Relaxed structures: Hf4Zr3C3N4

A uniaxial stress strained Hf4Zr3C3N4 along [100]. Positive strain is tensile. The atoms and the rest of the lattice relaxed, so that the only stress is the imposed one.

Hf4Zr3C3N4 (I4mm), -2% uniaxial strain along [100], relaxed in PBE (Quantum ESPRESSO):
{"group": "Imm2", "cell": {"a": 3.196, "b": 3.282, "c": 32.406}, "sites": [["C", "2a", 0, 0, 0.0712], ["C", "2a", 0, 0, 0.2138], ["C", "2a", 0, 0, 0.7864], ["Hf", "2a", 0, 0, 0.2856], ["Hf", "2a", 0, 0, 0.4291], ["Hf", "2a", 0, 0, 0.5708], ["Hf", "2a", 0, 0, 0.7149], ["N", "2a", 0, 0, 0.3588], ["N", "2a", 0, 0, 0.4991], ["N", "2a", 0, 0, 0.6423], ["N", "2a", 0, 0, 0.9284], ["Zr", "2a", 0, 0, 0.0003], ["Zr", "2a", 0, 0, 0.1429], ["Zr", "2a", 0, 0, 0.8564]]}

Hf4Zr3C3N4 (I4mm), -1% uniaxial strain along [100], relaxed in PBE (Quantum ESPRESSO):
{"group": "Imm2", "cell": {"a": 3.228, "b": 3.271, "c": 32.363}, "sites": [["C", "2b", 0, 0.5, 0.0711], ["C", "2b", 0, 0.5, 0.2139], ["C", "2b", 0, 0.5, 0.7864], ["Hf", "2b", 0, 0.5, 0.2857], ["Hf", "2b", 0, 0.5, 0.4291], ["Hf", "2b", 0, 0.5, 0.5708], ["Hf", "2b", 0, 0.5, 0.7148], ["N", "2b", 0, 0.5, 0.3587], ["N", "2b", 0, 0.5, 0.4991], ["N", "2b", 0, 0.5, 0.6423], ["N", "2b", 0, 0.5, 0.9284], ["Zr", "2b", 0, 0.5, 0.0003], ["Zr", "2b", 0, 0.5, 0.1429], ["Zr", "2b", 0, 0.5, 0.8564]]}

Hf4Zr3C3N4 (I4mm), +1% uniaxial strain along [100], relaxed in PBE (Quantum ESPRESSO):
{"group": "Imm2", "cell": {"a": 3.251, "b": 3.294, "c": 32.278}, "sites": [["C", "2b", 0, 0.5, 0.2136], ["C", "2b", 0, 0.5, 0.7861], ["C", "2b", 0, 0.5, 0.9289], ["Hf", "2b", 0, 0.5, 0.2852], ["Hf", "2b", 0, 0.5, 0.4292], ["Hf", "2b", 0, 0.5, 0.5709], ["Hf", "2b", 0, 0.5, 0.7143], ["N", "2b", 0, 0.5, 0.0716], ["N", "2b", 0, 0.5, 0.3577], ["N", "2b", 0, 0.5, 0.5009], ["N", "2b", 0, 0.5, 0.6413], ["Zr", "2b", 0, 0.5, 0.1435], ["Zr", "2b", 0, 0.5, 0.8571], ["Zr", "2b", 0, 0.5, 0.9997]]}

Hf4Zr3C3N4 (I4mm), +2% uniaxial strain along [100], relaxed in PBE (Quantum ESPRESSO):
{"group": "Imm2", "cell": {"a": 3.242, "b": 3.326, "c": 32.233}, "sites": [["C", "2a", 0, 0, 0.2136], ["C", "2a", 0, 0, 0.7861], ["C", "2a", 0, 0, 0.9289], ["Hf", "2a", 0, 0, 0.2853], ["Hf", "2a", 0, 0, 0.4292], ["Hf", "2a", 0, 0, 0.5709], ["Hf", "2a", 0, 0, 0.7143], ["N", "2a", 0, 0, 0.0716], ["N", "2a", 0, 0, 0.3577], ["N", "2a", 0, 0, 0.5008], ["N", "2a", 0, 0, 0.6413], ["Zr", "2a", 0, 0, 0.1435], ["Zr", "2a", 0, 0, 0.8571], ["Zr", "2a", 0, 0, 0.9997]]}

Hf4Zr3C3N4 (I4mm), +2% uniaxial strain along [100], other dimensions held, relaxed in PBE (Quantum ESPRESSO):
{"group": "Imm2", "cell": {"a": 3.261, "b": 3.326, "c": 32.321}, "sites": [["C", "2a", 0, 0, 0.2136], ["C", "2a", 0, 0, 0.7861], ["C", "2a", 0, 0, 0.9289], ["Hf", "2a", 0, 0, 0.2853], ["Hf", "2a", 0, 0, 0.4292], ["Hf", "2a", 0, 0, 0.5709], ["Hf", "2a", 0, 0, 0.7143], ["N", "2a", 0, 0, 0.0716], ["N", "2a", 0, 0, 0.3577], ["N", "2a", 0, 0, 0.5009], ["N", "2a", 0, 0, 0.6413], ["Zr", "2a", 0, 0, 0.1435], ["Zr", "2a", 0, 0, 0.8571], ["Zr", "2a", 0, 0, 0.9997]]}
